Crystal record: Pd8PI (P-4)

The starting structure is that of Pd4Se (P-42_1c), with Se replaced by equal parts of P and I in one ordered arrangement.

Method
Structure relaxed by PBE in the program VASP. Relaxed separately: the machine-learned potential PET-MAD-S 1.6.

Computing times, on virtual CPUs of a shared server
Method | k-points | One run
PBE (VASP) | 6×6×6 | not given
r2SCAN (GPAW) | 6×6×6 | 4.4 min on 8 CPUs
PET-MAD-S 1.6 | n/a | under 1 s on 1 CPU
One run is the wall time to compute the 10-atom cell from scratch, at fixed geometry with those k-points, plus any analysis of its bands, orbitals and charges, which differs between methods.

The density of states is a broadened average over interpolated bands, and can be 20% or more from the value at the Fermi level itself. The formation energy's elemental references include the I2 molecule and orthorhombic P.

Properties
Formation energy (eV/atom): PBE gives −0.170, PET-MAD-S 1.6 gives −0.173
Volume per atom (Å³): PBE gives 16.57, PET-MAD-S 1.6 gives 16.36
Bulk modulus (GPa): PBE gives 121, PET-MAD-S 1.6 gives 120
Density of states at E_F (states/eV per atom): PBE gives 0.47
Shear modulus (GPa): PBE gives 33, PET-MAD-S 1.6 gives 32
Highest phonon at Γ (cm⁻¹): PBE gives 313, PET-MAD-S 1.6 gives 321

It has no band gap in PBE, and the states at the Fermi level are mainly Pd d.

Stability
At 0 K, PBE finds no imaginary vibration at the zone centre, though PET-MAD-S 1.6 finds a vibration that is very soft or unstable.

Structure
The crystal is tetragonal (P-4). Its primitive cell in extended XYZ format, in Å:
10
Lattice="3.7503 0 3.7503 3.7503 0 -3.7503 0 5.8888 0" pbc="T T T"
P 3.75 2.944 0
Pd 4.252 4.876 1.359
Pd 4.268 2.166 2.164
Pd 3.232 2.166 -2.164
Pd 5.109 1.013 -0.502
Pd 1.586 3.723 0.518
Pd 5.914 3.723 -0.518
Pd 3.249 4.876 -1.359
Pd 2.391 1.013 0.502
I 0 0 0